Relaxed structures from a DFT study of Cu on W's site in WSe2 (P63/mmc)

They can include metastable forms and reference structures, such as a clean host or a free molecule. Learned potentials proposed many of the starting structures, and made any amorphous part.

A periodic cell (CuSe36W17, charge -3), relaxed in r2SCAN+rVV10:
54
Lattice="9.9001 0 0 4.95 8.5737 0 0 0 13.1509" pbc="T T T"
Se 1.828 0.906 1.502
Se 4.98 0.941 1.52
Se 8.099 0.883 1.558
Se 11.492 6.609 1.616
Se 4.966 6.656 1.602
Se 8.31 6.655 1.602
Se 3.278 3.835 1.664
Se 6.662 3.837 1.686
Se 9.88 3.642 1.905
Cu 9.87 1.297 3.038
W 6.67 7.599 3.231
W 13.141 7.564 3.231
W 3.43 1.892 3.256
W 6.449 1.889 3.304
W 4.954 4.774 3.294
W 9.892 7.664 3.29
W 11.569 4.82 3.375
W 8.287 4.886 3.361
Se 1.57 1.054 4.737
Se 8.231 1.036 4.838
Se 6.624 3.834 4.946
Se 4.964 6.722 4.899
Se 4.926 0.94 5.034
Se 3.315 3.811 4.961
Se 8.246 6.768 4.988
Se 11.563 6.757 4.989
Se 9.899 3.961 5.086
Se 3.296 1.917 8.201
Se 6.605 1.909 8.193
Se 9.9 1.917 8.2
Se 4.949 4.778 8.202
Se 8.252 4.776 8.194
Se 11.55 4.771 8.187
Se 6.594 7.634 8.199
Se 9.899 7.632 8.203
Se 13.198 7.635 8.195
W 1.656 0.964 9.868
W 4.955 0.976 9.866
W 8.254 0.963 9.868
W 3.302 3.826 9.867
W 6.609 3.822 9.864
W 9.908 3.832 9.862
W 4.951 6.691 9.87
W 8.246 6.683 9.865
W 11.562 6.677 9.864
Se 3.297 1.913 11.54
Se 6.602 1.913 11.534
Se 9.901 1.919 11.532
Se 4.953 4.772 11.532
Se 8.251 4.771 11.53
Se 11.548 4.771 11.533
Se 6.601 7.635 11.539
Se 9.901 7.631 11.527
Se 13.193 7.633 11.54

A periodic cell (CuSe36W17, charge -3, atomic moments summing to 1.6 μB), relaxed in r2SCAN+rVV10:
54
Lattice="9.9001 0 0 4.95 8.5737 0 0 0 13.1509" pbc="T T T"
Se 1.811 0.891 1.549
Se 4.97 0.93 1.549
Se 8.107 0.914 1.548
Se 6.611 3.866 1.647
Se 8.316 6.619 1.616
Se 11.508 6.638 1.581
Se 4.962 6.69 1.625
Se 3.255 3.832 1.676
Se 9.897 3.643 1.883
Cu 9.909 1.315 3.076
W 6.697 7.596 3.246
W 13.11 7.58 3.247
W 3.427 1.887 3.28
W 6.474 1.944 3.274
W 4.937 4.789 3.293
W 9.922 7.627 3.295
W 8.225 4.82 3.359
W 11.534 4.869 3.357
Se 1.656 1.013 4.83
Se 8.277 1.048 4.801
Se 3.288 3.817 4.944
Se 4.96 6.736 4.899
Se 4.976 0.94 5.013
Se 6.573 3.841 4.967
Se 8.262 6.725 4.987
Se 11.561 6.744 5.019
Se 9.89 3.927 5.062
Se 3.297 1.915 8.195
Se 6.603 1.912 8.195
Se 9.899 1.917 8.196
Se 4.948 4.778 8.195
Se 8.25 4.772 8.186
Se 11.546 4.771 8.182
Se 6.596 7.633 8.196
Se 9.9 7.633 8.199
Se 13.198 7.636 8.192
W 1.657 0.966 9.864
W 4.955 0.974 9.864
W 8.255 0.966 9.865
W 3.3 3.827 9.861
W 6.606 3.825 9.861
W 9.905 3.831 9.858
W 4.951 6.688 9.864
W 8.25 6.678 9.86
W 11.56 6.676 9.86
Se 3.297 1.916 11.532
Se 6.602 1.914 11.533
Se 9.9 1.918 11.528
Se 4.948 4.774 11.528
Se 8.25 4.769 11.529
Se 11.545 4.77 11.531
Se 6.601 7.631 11.532
Se 9.9 7.628 11.523
Se 13.194 7.633 11.534

A periodic cell (CuSe36W17, charge -1), relaxed in r2SCAN+rVV10:
54
Lattice="9.9001 0 0 4.95 8.5737 0 0 0 13.1509" pbc="T T T"
Se 1.819 0.847 1.544
Se 8.077 0.88 1.525
Se 4.947 0.922 1.569
Se 8.334 6.599 1.604
Se 11.493 6.605 1.602
Se 4.956 6.681 1.615
Se 3.26 3.835 1.684
Se 6.617 3.864 1.654
Se 9.886 3.636 1.899
Cu 9.895 1.352 3.015
W 6.708 7.568 3.223
W 13.108 7.579 3.237
W 3.411 1.919 3.296
W 6.484 1.952 3.278
W 4.941 4.789 3.302
W 9.912 7.606 3.302
W 8.218 4.825 3.375
W 11.552 4.834 3.387
Se 8.319 1.075 4.745
Se 1.607 1.045 4.766
Se 4.96 6.755 4.89
Se 4.971 0.93 4.996
Se 3.306 3.823 4.977
Se 6.58 3.831 4.982
Se 8.251 6.738 5.011
Se 11.56 6.741 5.019
Se 9.882 3.954 5.099
Se 3.296 1.914 8.21
Se 6.601 1.914 8.212
Se 9.898 1.914 8.209
Se 4.948 4.777 8.208
Se 8.249 4.771 8.203
Se 11.548 4.771 8.2
Se 6.596 7.633 8.212
Se 9.9 7.632 8.211
Se 13.2 7.634 8.211
W 1.653 0.969 9.875
W 4.955 0.969 9.872
W 8.257 0.968 9.876
W 3.303 3.828 9.869
W 6.605 3.829 9.871
W 9.905 3.825 9.866
W 4.954 6.684 9.873
W 8.254 6.679 9.869
W 11.557 6.679 9.869
Se 3.299 1.917 11.532
Se 6.599 1.916 11.534
Se 9.899 1.917 11.537
Se 4.947 4.772 11.534
Se 8.252 4.768 11.532
Se 11.546 4.769 11.532
Se 6.602 7.628 11.534
Se 9.9 7.626 11.528
Se 13.196 7.629 11.536

A periodic cell (CuSe36W17, charge -1, atomic moments summing to 1.7 μB), relaxed in r2SCAN+rVV10:
54
Lattice="9.9001 0 0 4.95 8.5737 0 0 0 13.1509" pbc="T T T"
Se 1.813 0.882 1.537
Se 4.96 0.92 1.551
Se 8.115 0.901 1.591
Se 8.311 6.621 1.613
Se 11.498 6.618 1.607
Se 4.959 6.687 1.62
Se 3.276 3.836 1.663
Se 6.638 3.845 1.667
Se 9.897 3.655 1.872
Cu 9.889 1.41 3.071
W 6.686 7.595 3.245
W 13.122 7.578 3.248
W 3.417 1.904 3.265
W 6.466 1.922 3.29
W 4.951 4.784 3.296
W 9.909 7.63 3.3
W 8.236 4.835 3.382
W 11.563 4.822 3.362
Se 1.626 1.014 4.797
Se 8.23 1.011 4.844
Se 4.961 6.737 4.903
Se 4.941 0.932 5.013
Se 3.31 3.812 4.954
Se 6.588 3.829 4.977
Se 8.255 6.745 4.998
Se 11.554 6.724 5.003
Se 9.882 3.964 5.081
Se 3.297 1.913 8.206
Se 6.6 1.912 8.204
Se 9.898 1.912 8.203
Se 4.948 4.775 8.203
Se 8.249 4.772 8.197
Se 11.548 4.77 8.196
Se 6.596 7.632 8.205
Se 9.899 7.631 8.206
Se 13.199 7.632 8.203
W 1.654 0.967 9.869
W 4.955 0.969 9.867
W 8.256 0.966 9.868
W 3.303 3.826 9.864
W 6.606 3.826 9.864
W 9.905 3.825 9.861
W 4.954 6.684 9.867
W 8.253 6.679 9.864
W 11.558 6.678 9.864
Se 3.298 1.915 11.529
Se 6.599 1.915 11.527
Se 9.899 1.916 11.53
Se 4.949 4.771 11.527
Se 8.252 4.768 11.527
Se 11.546 4.768 11.527
Se 6.601 7.628 11.529
Se 9.901 7.625 11.523
Se 13.196 7.628 11.53

A periodic cell (CuSe36W17, charge -1, atomic moments summing to 3.4 μB), relaxed in r2SCAN+rVV10:
54
Lattice="9.9001 0 0 4.95 8.5737 0 0 0 13.1509" pbc="T T T"
Se 1.684 0.912 1.632
Se 4.956 0.941 1.591
Se 8.228 0.942 1.627
Se 6.621 3.824 1.644
Se 4.958 6.663 1.619
Se 8.276 6.681 1.601
Se 11.533 6.679 1.598
Se 3.261 3.802 1.661
Se 9.884 3.842 1.669
Cu 9.89 1.74 3.22
W 3.351 1.87 3.293
W 6.543 1.899 3.28
W 4.942 4.761 3.287
W 8.249 4.834 3.305
W 11.528 4.834 3.312
W 6.641 7.577 3.274
W 9.908 7.635 3.29
W 13.171 7.575 3.27
Se 1.69 0.92 4.934
Se 8.273 0.965 4.886
Se 3.278 3.801 4.935
Se 6.612 3.815 4.938
Se 4.956 6.678 4.931
Se 4.969 0.94 4.982
Se 9.886 3.903 4.976
Se 8.262 6.707 4.978
Se 11.555 6.716 4.979
Se 3.298 1.906 8.194
Se 6.601 1.907 8.196
Se 9.899 1.909 8.196
Se 4.948 4.766 8.197
Se 8.25 4.765 8.192
Se 11.545 4.765 8.19
Se 6.597 7.623 8.196
Se 9.898 7.623 8.2
Se 13.201 7.625 8.197
W 1.656 0.96 9.858
W 4.955 0.963 9.859
W 8.256 0.961 9.859
W 3.302 3.817 9.857
W 6.606 3.818 9.858
W 9.905 3.822 9.857
W 4.955 6.676 9.861
W 8.252 6.673 9.859
W 11.557 6.673 9.857
Se 3.297 1.907 11.522
Se 6.601 1.907 11.522
Se 9.9 1.909 11.52
Se 4.947 4.761 11.519
Se 8.25 4.763 11.523
Se 11.547 4.764 11.521
Se 6.6 7.625 11.523
Se 9.899 7.62 11.517
Se 13.198 7.624 11.522

A periodic cell (CuSe36W17, charge +1), relaxed in r2SCAN+rVV10:
54
Lattice="9.9001 0 0 4.95 8.5737 0 0 0 13.1509" pbc="T T T"
Se 4.977 0.914 1.529
Se 8.315 6.637 1.532
Se 1.794 0.822 1.568
Se 6.6 3.834 1.629
Se 4.938 6.665 1.602
Se 11.525 6.674 1.579
Se 8.245 0.979 1.654
Se 3.223 3.792 1.652
Se 9.862 3.821 1.738
Cu 9.951 1.575 3.146
W 6.705 7.484 3.236
W 3.416 1.839 3.252
W 6.495 1.931 3.265
W 4.928 4.76 3.276
W 8.159 4.882 3.331
W 11.492 4.857 3.312
W 9.905 7.628 3.278
W 13.156 7.579 3.257
Se 1.69 0.908 4.82
Se 8.32 1.047 4.801
Se 3.24 3.774 4.908
Se 4.95 6.694 4.909
Se 4.968 0.924 4.999
Se 6.57 3.823 4.958
Se 9.839 3.983 5.016
Se 8.272 6.726 5.03
Se 11.546 6.721 4.986
Se 3.297 1.909 8.191
Se 6.602 1.91 8.192
Se 9.9 1.91 8.19
Se 4.944 4.769 8.191
Se 8.244 4.767 8.192
Se 11.549 4.767 8.189
Se 6.596 7.627 8.193
Se 9.901 7.628 8.196
Se 13.199 7.629 8.19
W 1.651 0.962 9.856
W 4.954 0.964 9.853
W 8.257 0.963 9.854
W 3.301 3.82 9.852
W 6.601 3.821 9.854
W 9.903 3.819 9.85
W 4.951 6.678 9.852
W 8.252 6.676 9.852
W 11.557 6.675 9.852
Se 3.299 1.911 11.514
Se 6.6 1.911 11.514
Se 9.9 1.912 11.518
Se 4.944 4.767 11.515
Se 8.249 4.765 11.512
Se 11.546 4.766 11.516
Se 6.597 7.621 11.512
Se 9.902 7.623 11.508
Se 13.198 7.626 11.516

A periodic cell (CuSe36W17, charge -2, atomic moments summing to 0.8 μB), relaxed in r2SCAN+rVV10:
54
Lattice="9.9001 0 0 4.95 8.5737 0 0 0 13.1509" pbc="T T T"
Se 1.79 0.894 1.553
Se 4.954 0.938 1.589
Se 8.112 0.907 1.55
Se 6.612 3.868 1.637
Se 8.315 6.611 1.607
Se 11.504 6.613 1.594
Se 4.962 6.714 1.627
Se 3.283 3.85 1.65
Se 9.893 3.63 1.871
Cu 9.891 1.321 3.094
W 6.717 7.602 3.247
W 13.101 7.589 3.248
W 3.386 1.945 3.277
W 6.503 1.968 3.275
W 4.947 4.805 3.292
W 9.915 7.596 3.295
W 8.23 4.808 3.357
W 11.563 4.819 3.355
Se 1.651 1.005 4.837
Se 8.26 1.027 4.825
Se 4.963 6.757 4.897
Se 4.958 0.949 4.97
Se 3.316 3.836 4.963
Se 6.575 3.847 4.974
Se 8.263 6.713 4.993
Se 11.554 6.712 5.005
Se 9.889 3.92 5.073
Se 3.298 1.916 8.195
Se 6.601 1.915 8.195
Se 9.899 1.915 8.193
Se 4.949 4.778 8.195
Se 8.25 4.773 8.19
Se 11.548 4.771 8.188
Se 6.598 7.635 8.196
Se 9.9 7.633 8.199
Se 13.199 7.636 8.194
W 1.654 0.968 9.863
W 4.953 0.971 9.862
W 8.254 0.967 9.863
W 3.3 3.826 9.861
W 6.605 3.826 9.86
W 9.903 3.825 9.857
W 4.953 6.686 9.861
W 8.252 6.678 9.86
W 11.557 6.678 9.86
Se 3.299 1.917 11.528
Se 6.601 1.917 11.527
Se 9.9 1.917 11.53
Se 4.949 4.775 11.525
Se 8.253 4.768 11.528
Se 11.545 4.769 11.528
Se 6.602 7.63 11.526
Se 9.901 7.628 11.522
Se 13.198 7.631 11.528

A periodic cell (CuSe36W17, charge -2, atomic moments summing to 2.5 μB), relaxed in r2SCAN+rVV10:
54
Lattice="9.9001 0 0 4.95 8.5737 0 0 0 13.1509" pbc="T T T"
Se 4.969 0.918 1.523
Se 1.805 0.888 1.554
Se 8.133 0.935 1.586
Se 8.309 6.632 1.612
Se 4.956 6.673 1.621
Se 11.517 6.66 1.594
Se 3.244 3.82 1.679
Se 6.63 3.849 1.664
Se 9.899 3.693 1.85
Cu 9.918 1.389 3.09
W 6.676 7.585 3.248
W 3.441 1.853 3.269
W 6.457 1.907 3.272
W 4.94 4.772 3.291
W 11.526 4.869 3.348
W 13.139 7.587 3.256
W 9.914 7.65 3.296
W 8.228 4.845 3.371
Se 1.668 0.994 4.839
Se 8.264 1.031 4.82
Se 3.276 3.796 4.927
Se 4.96 6.713 4.908
Se 4.967 0.934 5.036
Se 6.584 3.825 4.961
Se 8.256 6.748 4.992
Se 11.56 6.745 5.005
Se 9.883 3.967 5.067
Se 3.296 1.913 8.196
Se 6.601 1.913 8.197
Se 9.899 1.914 8.196
Se 4.946 4.774 8.195
Se 8.249 4.772 8.187
Se 11.547 4.771 8.187
Se 6.596 7.632 8.197
Se 9.898 7.631 8.199
Se 13.2 7.635 8.194
W 1.655 0.966 9.863
W 4.954 0.97 9.862
W 8.256 0.967 9.863
W 3.301 3.824 9.859
W 6.605 3.827 9.859
W 9.904 3.829 9.855
W 4.953 6.684 9.861
W 8.251 6.678 9.858
W 11.559 6.678 9.858
Se 3.297 1.914 11.527
Se 6.601 1.915 11.525
Se 9.899 1.917 11.525
Se 4.947 4.771 11.523
Se 8.251 4.768 11.525
Se 11.545 4.769 11.526
Se 6.6 7.628 11.526
Se 9.9 7.625 11.518
Se 13.197 7.63 11.526

A periodic cell (CuSe36W17, atomic moments summing to 0.8 μB), relaxed in r2SCAN+rVV10:
54
Lattice="9.9001 0 0 4.95 8.5737 0 0 0 13.1509" pbc="T T T"
Se 1.806 0.838 1.543
Se 4.945 0.911 1.546
Se 8.116 0.9 1.563
Se 8.326 6.597 1.591
Se 11.501 6.617 1.605
Se 4.95 6.666 1.61
Se 3.249 3.814 1.681
Se 6.625 3.839 1.659
Se 9.893 3.684 1.853
Cu 9.918 1.427 3.06
W 6.702 7.549 3.223
W 13.126 7.583 3.245
W 3.426 1.882 3.286
W 6.472 1.922 3.274
W 4.944 4.768 3.298
W 9.907 7.617 3.3
W 8.205 4.839 3.385
W 11.539 4.834 3.375
Se 1.639 1.005 4.785
Se 8.307 1.055 4.77
Se 4.959 6.732 4.896
Se 4.968 0.921 5.017
Se 3.289 3.8 4.961
Se 6.583 3.817 4.983
Se 8.247 6.745 5.02
Se 11.56 6.734 5.008
Se 9.87 3.985 5.094
Se 3.296 1.907 8.202
Se 6.602 1.908 8.202
Se 9.899 1.907 8.201
Se 4.948 4.77 8.201
Se 8.246 4.766 8.201
Se 11.55 4.765 8.198
Se 6.596 7.627 8.204
Se 9.9 7.624 8.205
Se 13.2 7.628 8.201
W 1.651 0.961 9.868
W 4.954 0.962 9.863
W 8.256 0.961 9.867
W 3.302 3.819 9.863
W 6.603 3.82 9.864
W 9.904 3.817 9.861
W 4.953 6.676 9.865
W 8.252 6.673 9.863
W 11.556 6.672 9.863
Se 3.3 1.911 11.524
Se 6.599 1.91 11.525
Se 9.899 1.91 11.532
Se 4.947 4.766 11.527
Se 8.252 4.762 11.526
Se 11.547 4.762 11.527
Se 6.6 7.62 11.527
Se 9.902 7.621 11.521
Se 13.197 7.622 11.528

A periodic cell (CuSe36W17, atomic moments summing to 2.5 μB), relaxed in r2SCAN+rVV10:
54
Lattice="9.9001 0 0 4.95 8.5737 0 0 0 13.1509" pbc="T T T"
Se 1.793 0.876 1.531
Se 4.968 0.924 1.573
Se 8.146 0.898 1.567
Se 8.303 6.628 1.605
Se 11.504 6.611 1.62
Se 4.956 6.668 1.609
Se 3.264 3.828 1.669
Se 6.632 3.835 1.667
Se 9.877 3.686 1.836
Cu 9.891 1.435 3.062
W 6.67 7.59 3.249
W 13.148 7.593 3.242
W 3.377 1.889 3.26
W 6.514 1.909 3.287
W 4.947 4.78 3.297
W 9.905 7.627 3.3
W 8.25 4.843 3.373
W 11.539 4.816 3.385
Se 1.603 0.994 4.803
Se 8.266 1.026 4.851
Se 4.954 6.72 4.913
Se 4.944 0.942 4.986
Se 3.304 3.805 4.963
Se 6.595 3.817 4.97
Se 8.248 6.745 5.004
Se 11.57 6.747 4.995
Se 9.886 3.991 5.094
Se 3.297 1.912 8.204
Se 6.602 1.912 8.204
Se 9.9 1.912 8.204
Se 4.949 4.773 8.204
Se 8.248 4.772 8.204
Se 11.55 4.771 8.201
Se 6.597 7.632 8.205
Se 9.9 7.63 8.207
Se 13.201 7.632 8.205
W 1.653 0.966 9.87
W 4.954 0.967 9.866
W 8.255 0.966 9.87
W 3.303 3.824 9.865
W 6.604 3.824 9.866
W 9.903 3.824 9.864
W 4.954 6.681 9.867
W 8.252 6.679 9.866
W 11.556 6.678 9.866
Se 3.301 1.916 11.528
Se 6.599 1.915 11.528
Se 9.9 1.916 11.533
Se 4.948 4.77 11.529
Se 8.252 4.769 11.53
Se 11.547 4.769 11.529
Se 6.6 7.627 11.529
Se 9.901 7.627 11.525
Se 13.198 7.627 11.53

A periodic cell (CuSe36W17, charge -4, atomic moments summing to 0.8 μB), relaxed in r2SCAN+rVV10:
54
Lattice="9.9001 0 0 4.95 8.5737 0 0 0 13.1509" pbc="T T T"
Se 4.97 0.933 1.498
Se 1.794 0.905 1.55
Se 8.121 0.922 1.551
Se 8.303 6.647 1.613
Se 4.958 6.653 1.606
Se 11.515 6.663 1.581
Se 3.238 3.815 1.69
Se 6.633 3.847 1.658
Se 9.902 3.697 1.858
Cu 9.895 1.274 3.094
W 6.658 7.584 3.245
W 13.144 7.562 3.25
W 3.461 1.836 3.277
W 6.444 1.896 3.272
W 4.943 4.774 3.291
W 9.918 7.674 3.291
W 8.264 4.854 3.351
W 11.516 4.894 3.354
Se 1.65 1.019 4.821
Se 8.263 1.032 4.82
Se 3.272 3.799 4.931
Se 6.602 3.828 4.944
Se 4.96 6.697 4.922
Se 8.248 6.75 4.98
Se 11.564 6.767 5.013
Se 4.978 0.942 5.059
Se 9.894 3.953 5.066
Se 3.294 1.917 8.189
Se 6.607 1.914 8.19
Se 9.903 1.921 8.199
Se 4.95 4.776 8.193
Se 8.245 4.777 8.186
Se 11.551 4.771 8.181
Se 6.595 7.629 8.186
Se 9.902 7.634 8.202
Se 13.199 7.637 8.187
W 1.661 0.954 9.864
W 4.953 0.981 9.862
W 8.251 0.962 9.865
W 3.297 3.826 9.864
W 6.605 3.821 9.864
W 9.905 3.842 9.86
W 4.95 6.69 9.865
W 8.24 6.679 9.863
W 11.563 6.669 9.862
Se 3.297 1.917 11.537
Se 6.604 1.914 11.539
Se 9.904 1.922 11.526
Se 4.951 4.776 11.536
Se 8.247 4.774 11.537
Se 11.548 4.771 11.543
Se 6.6 7.63 11.543
Se 9.903 7.633 11.523
Se 13.195 7.635 11.539

A periodic cell (CuSe36W17, charge +1), relaxed in r2SCAN+rVV10:
54
Lattice="9.9001 0 0 4.95 8.5737 0 0 0 13.1509" pbc="T T T"
Se 11.524 6.665 1.517
Se 8.215 0.836 1.637
Se 4.92 0.884 1.597
Se 6.615 3.757 1.625
Se 9.889 3.954 1.57
Se 8.249 6.715 1.576
Se 3.273 3.711 1.671
Se 4.994 6.62 1.658
Se 1.578 0.932 1.838
Cu 9.538 2.111 3.103
W 8.24 4.862 3.243
W 6.543 1.811 3.265
W 4.954 4.704 3.298
W 11.603 4.878 3.267
W 13.152 7.43 3.28
W 9.927 7.58 3.301
W 3.376 1.79 3.352
W 6.659 7.461 3.381
Se 8.371 0.894 4.8
Se 9.931 3.782 4.803
Se 3.269 3.747 4.939
Se 6.659 3.743 4.909
Se 5.01 0.876 5.021
Se 4.958 6.589 4.987
Se 8.335 6.595 5.036
Se 11.539 6.652 5.047
Se 1.795 0.762 5.071
Se 3.304 1.903 8.2
Se 6.607 1.902 8.199
Se 9.905 1.902 8.199
Se 4.957 4.757 8.2
Se 8.255 4.756 8.202
Se 11.552 4.756 8.2
Se 6.604 7.614 8.201
Se 9.904 7.622 8.206
Se 13.207 7.621 8.201
W 1.658 0.953 9.86
W 4.959 0.959 9.861
W 8.262 0.958 9.864
W 3.31 3.811 9.862
W 6.609 3.809 9.863
W 9.908 3.809 9.864
W 4.962 6.667 9.862
W 8.257 6.668 9.862
W 11.561 6.669 9.86
Se 3.302 1.901 11.525
Se 6.604 1.901 11.527
Se 9.907 1.901 11.528
Se 4.955 4.757 11.525
Se 8.252 4.76 11.524
Se 11.557 4.759 11.52
Se 6.604 7.619 11.525
Se 9.905 7.619 11.517
Se 13.208 7.617 11.521

A periodic cell (CuSe36W17, charge +1), relaxed in r2SCAN+rVV10:
54
Lattice="9.9001 0 0 4.95 8.5737 0 0 0 13.1509" pbc="T T T"
Se 8.28 6.662 1.548
Se 1.724 0.82 1.649
Se 4.955 0.913 1.592
Se 6.573 3.809 1.65
Se 4.922 6.647 1.64
Se 11.519 6.688 1.608
Se 8.298 0.994 1.735
Se 3.208 3.765 1.683
Se 9.829 3.883 1.697
W 3.356 1.81 3.304
Cu 9.913 1.782 3.284
W 6.507 1.916 3.305
W 4.91 4.742 3.308
W 11.471 4.844 3.313
W 8.134 4.892 3.326
W 6.669 7.452 3.292
W 9.883 7.614 3.308
W 13.159 7.551 3.305
Se 1.693 0.85 4.914
Se 8.314 1.003 4.863
Se 3.211 3.762 4.935
Se 4.958 0.915 5.019
Se 6.564 3.805 4.979
Se 9.816 3.938 4.983
Se 4.928 6.656 4.963
Se 11.521 6.692 5.01
Se 8.264 6.693 5.068
Se 3.3 1.912 8.221
Se 6.603 1.914 8.222
Se 9.903 1.915 8.22
Se 4.947 4.77 8.222
Se 8.248 4.77 8.223
Se 11.551 4.771 8.22
Se 6.599 7.629 8.224
Se 9.903 7.632 8.227
Se 13.202 7.631 8.22
W 1.655 0.966 9.884
W 4.956 0.969 9.883
W 8.259 0.967 9.884
W 3.303 3.822 9.883
W 6.604 3.823 9.884
W 9.905 3.823 9.882
W 4.954 6.681 9.883
W 8.254 6.68 9.883
W 11.559 6.679 9.883
Se 3.3 1.913 11.546
Se 6.603 1.913 11.546
Se 9.903 1.915 11.547
Se 4.947 4.77 11.545
Se 8.25 4.769 11.543
Se 11.549 4.771 11.546
Se 6.599 7.627 11.543
Se 9.904 7.629 11.539
Se 13.201 7.631 11.546

A periodic cell (CuSe36W17, atomic moments summing to 0.8 μB), relaxed in r2SCAN+rVV10:
54
Lattice="9.9001 0 0 4.95 8.5737 0 0 0 13.1509" pbc="T T T"
Se 8.266 6.697 1.542
Se 1.682 0.86 1.612
Se 4.958 0.937 1.589
Se 8.29 0.921 1.644
Se 6.61 3.789 1.626
Se 9.854 3.929 1.626
Se 4.943 6.613 1.595
Se 11.524 6.686 1.576
Se 3.218 3.761 1.659
W 3.312 1.8 3.274
W 6.566 1.874 3.272
Cu 9.761 2.124 3.298
W 4.929 4.727 3.274
W 8.202 4.896 3.273
W 11.499 4.857 3.296
W 6.62 7.48 3.26
W 13.189 7.524 3.26
W 9.892 7.628 3.276
Se 8.337 0.958 4.837
Se 1.663 0.872 4.905
Se 3.233 3.76 4.905
Se 6.611 3.787 4.922
Se 4.942 6.625 4.935
Se 4.962 0.939 4.959
Se 9.867 3.968 4.972
Se 8.255 6.701 5.005
Se 11.544 6.718 4.977
Se 3.298 1.903 8.185
Se 6.602 1.903 8.186
Se 9.902 1.906 8.187
Se 4.948 4.759 8.188
Se 8.248 4.763 8.19
Se 11.55 4.763 8.186
Se 6.598 7.622 8.189
Se 9.9 7.624 8.192
Se 13.202 7.624 8.188
W 4.954 0.961 9.85
W 3.302 3.811 9.85
W 9.905 3.816 9.85
W 4.954 6.67 9.85
W 11.558 6.672 9.849
W 1.655 0.957 9.851
W 8.257 0.959 9.851
W 6.604 3.812 9.85
W 8.251 6.673 9.851
Se 3.299 1.904 11.516
Se 6.602 1.903 11.514
Se 9.902 1.907 11.515
Se 4.948 4.758 11.512
Se 8.248 4.762 11.511
Se 11.55 4.763 11.512
Se 6.598 7.62 11.513
Se 9.902 7.622 11.508
Se 13.202 7.621 11.513

A periodic cell (CuSe36W17, atomic moments summing to 0.8 μB), relaxed in r2SCAN+rVV10:
54
Lattice="9.9001 0 0 4.95 8.5737 0 0 0 13.1509" pbc="T T T"
Se 1.725 0.879 1.635
Se 4.947 0.928 1.566
Se 6.609 3.824 1.63
Se 4.956 6.679 1.62
Se 8.302 6.677 1.552
Se 11.52 6.672 1.573
Se 8.221 0.943 1.655
Se 3.255 3.795 1.67
Se 9.874 3.859 1.682
Cu 9.842 1.768 3.264
W 3.398 1.863 3.304
W 6.502 1.91 3.283
W 4.946 4.768 3.288
W 8.203 4.88 3.286
W 11.543 4.867 3.314
W 6.694 7.523 3.257
W 9.907 7.623 3.286
W 13.142 7.552 3.273
Se 8.276 0.987 4.84
Se 1.7 0.919 4.885
Se 3.272 3.803 4.936
Se 6.613 3.819 4.941
Se 9.881 3.902 4.944
Se 4.961 6.7 4.924
Se 4.973 0.924 5.008
Se 8.28 6.697 5.014
Se 11.54 6.71 5.005
Se 3.298 1.907 8.197
Se 6.602 1.908 8.199
Se 9.901 1.908 8.196
Se 4.949 4.766 8.199
Se 8.249 4.764 8.199
Se 11.549 4.763 8.195
Se 6.598 7.623 8.2
Se 9.901 7.625 8.204
Se 13.201 7.625 8.199
W 1.653 0.959 9.862
W 4.954 0.963 9.861
W 8.258 0.961 9.862
W 3.303 3.817 9.86
W 6.604 3.818 9.862
W 9.905 3.817 9.86
W 4.955 6.674 9.862
W 8.252 6.672 9.861
W 11.558 6.672 9.86
Se 3.299 1.908 11.524
Se 6.602 1.907 11.525
Se 9.901 1.908 11.527
Se 4.948 4.764 11.524
Se 8.251 4.763 11.524
Se 11.55 4.763 11.524
Se 6.6 7.622 11.524
Se 9.903 7.622 11.517
Se 13.2 7.623 11.524

A periodic cell (CuSe36W17, charge -1, atomic moments summing to 1.6 μB), relaxed in r2SCAN+rVV10:
54
Lattice="9.9001 0 0 4.95 8.5737 0 0 0 13.1509" pbc="T T T"
Se 4.878 0.947 1.599
Se 8.159 0.879 1.598
Se 6.605 3.8 1.625
Se 9.876 3.961 1.565
Se 4.955 6.661 1.633
Se 8.214 6.741 1.59
Se 11.496 6.695 1.555
Se 3.267 3.784 1.65
Se 1.529 0.993 1.781
Cu 9.5 2.149 3.143
W 8.248 4.871 3.249
W 3.313 1.878 3.326
W 6.515 1.855 3.259
W 4.937 4.75 3.285
W 11.562 4.867 3.269
W 13.14 7.506 3.269
W 6.607 7.56 3.338
W 9.875 7.635 3.286
Se 8.268 0.92 4.848
Se 3.265 3.811 4.935
Se 6.633 3.79 4.902
Se 9.899 3.845 4.862
Se 1.685 0.88 5.017
Se 4.945 0.94 4.983
Se 4.929 6.644 4.959
Se 8.264 6.667 4.989
Se 11.51 6.692 4.992
Se 3.297 1.901 8.183
Se 6.601 1.899 8.184
Se 9.899 1.902 8.185
Se 4.951 4.757 8.186
Se 8.25 4.757 8.186
Se 11.548 4.757 8.185
Se 6.597 7.617 8.184
Se 9.898 7.62 8.19
Se 13.2 7.62 8.186
W 1.653 0.952 9.847
W 4.952 0.958 9.849
W 3.303 3.808 9.849
W 6.604 3.808 9.849
W 4.955 6.667 9.85
W 8.249 6.669 9.849
W 11.556 6.667 9.848
W 8.255 0.954 9.851
W 9.903 3.811 9.851
Se 3.295 1.899 11.515
Se 6.599 1.899 11.515
Se 9.901 1.901 11.515
Se 4.95 4.756 11.512
Se 8.247 4.76 11.512
Se 11.552 4.758 11.511
Se 6.598 7.62 11.514
Se 9.9 7.618 11.508
Se 13.201 7.616 11.512
